Relaxed structures: LiMoO2

In LiMoO2, a fraction x of the Mo atoms was replaced by Cr. Every composition used one cell of 12 atoms with 3 of these sites, and the atoms and the lattice relaxed.

LiMoO2 (R-3m), relaxed in SOGGA11 (VASP):
{"group": "R-3m", "cell": {"a": 2.744, "c": 15.735}, "sites": [["Li", "3a", 0, 0, 0], ["Mo", "3b", 0, 0, 0.5], ["O", "6c", 0, 0, 0.2547]]}

LiMoO2 (R-3m), relaxed in vdW-DF-cx (SIESTA):
{"group": "R-3m", "cell": {"a": 2.772, "c": 16.187}, "sites": [["Li", "3a", 0, 0, 0], ["Mo", "3b", 0, 0, 0.5], ["O", "6c", 0, 0, 0.2529]]}

Li3CrMo2O6 (C2/m), spin-polarized, not the ground state, relaxed in SOGGA11 (VASP) (doubtful):
{"group": "C2/m", "cell": {"a": 4.778, "b": 8.501, "c": 5.277, "beta": 107.44}, "sites": [["Cr", "2d", 0, 0.5, 0.5], ["Li", "2a", 0, 0, 0], ["Li", "4g", 0, 0.3372, 0], ["Mo", "4h", 0, 0.1858, 0.5], ["O", "4i", 0.2419, 0, 0.732], ["O", "8j", 0.2463, 0.1586, 0.2341]]}

Li3CrMo2O6 (C2/m), spin-polarized, not the ground state, relaxed in vdW-DF-cx (SIESTA) (doubtful):
{"group": "C2/m", "cell": {"a": 4.842, "b": 8.607, "c": 5.389, "beta": 107.13}, "sites": [["Cr", "2d", 0, 0.5, 0.5], ["Li", "2a", 0, 0, 0], ["Li", "4g", 0, 0.3386, 0], ["Mo", "4h", 0, 0.1866, 0.5], ["O", "4i", 0.2405, 0, 0.7198], ["O", "8j", 0.2491, 0.1555, 0.2412]]}

Li3Cr2MoO6 (C2/m), spin-polarized, relaxed in r2SCAN (our DFT code) (doubtful):
{"group": "C2/m", "cell": {"a": 5.056, "b": 8.785, "c": 5.163, "beta": 108.92}, "sites": [["Cr", "4h", 0, 0.3338, 0.5], ["Li", "2b", 0, 0.5, 0], ["Li", "4g", 0, 0.1729, 0], ["Mo", "2c", 0, 0, 0.5], ["O", "4i", 0.227, 0.5, 0.735], ["O", "8j", 0.2481, 0.3246, 0.2673]]}

Li3Cr2MoO6 (C2/m), spin-polarized, relaxed in PBEsol (our DFT code) (doubtful):
{"group": "C2/m", "cell": {"a": 4.902, "b": 8.512, "c": 5.222, "beta": 108.24}, "sites": [["Cr", "4h", 0, 0.3339, 0.5], ["Li", "2b", 0, 0.5, 0], ["Li", "4g", 0, 0.1702, 0], ["Mo", "2c", 0, 0, 0.5], ["O", "4i", 0.2296, 0.5, 0.7411], ["O", "8j", 0.2456, 0.3243, 0.262]]}

LiCrO2 (started in R-3m), spin-polarized, relaxed in SOGGA11 (VASP):
{"group": "C2/m", "cell": {"a": 5.041, "b": 2.909, "c": 4.959, "beta": 109.86}, "sites": [["Cr", "2d", 0, 0.5, 0.5], ["Li", "2a", 0, 0, 0], ["O", "4i", 0.2455, 0, 0.736]]}

LiCrO2 (R-3m), spin-polarized, relaxed in HSE06 (our DFT code):
{"group": "R-3m", "cell": {"a": 2.914, "c": 14.285}, "sites": [["Cr", "3b", 0, 0, 0.5], ["Li", "3a", 0, 0, 0], ["O", "6c", 0, 0, 0.241]]}

LiCrO2 (started in R-3m), spin-polarized, relaxed in vdW-DF-cx (SIESTA):
{"group": "C2/m", "cell": {"a": 5.058, "b": 2.92, "c": 5.055, "beta": 109.5}, "sites": [["Cr", "2d", 0, 0.5, 0.5], ["Li", "2a", 0, 0, 0], ["O", "4i", 0.2413, 0, 0.7238]]}
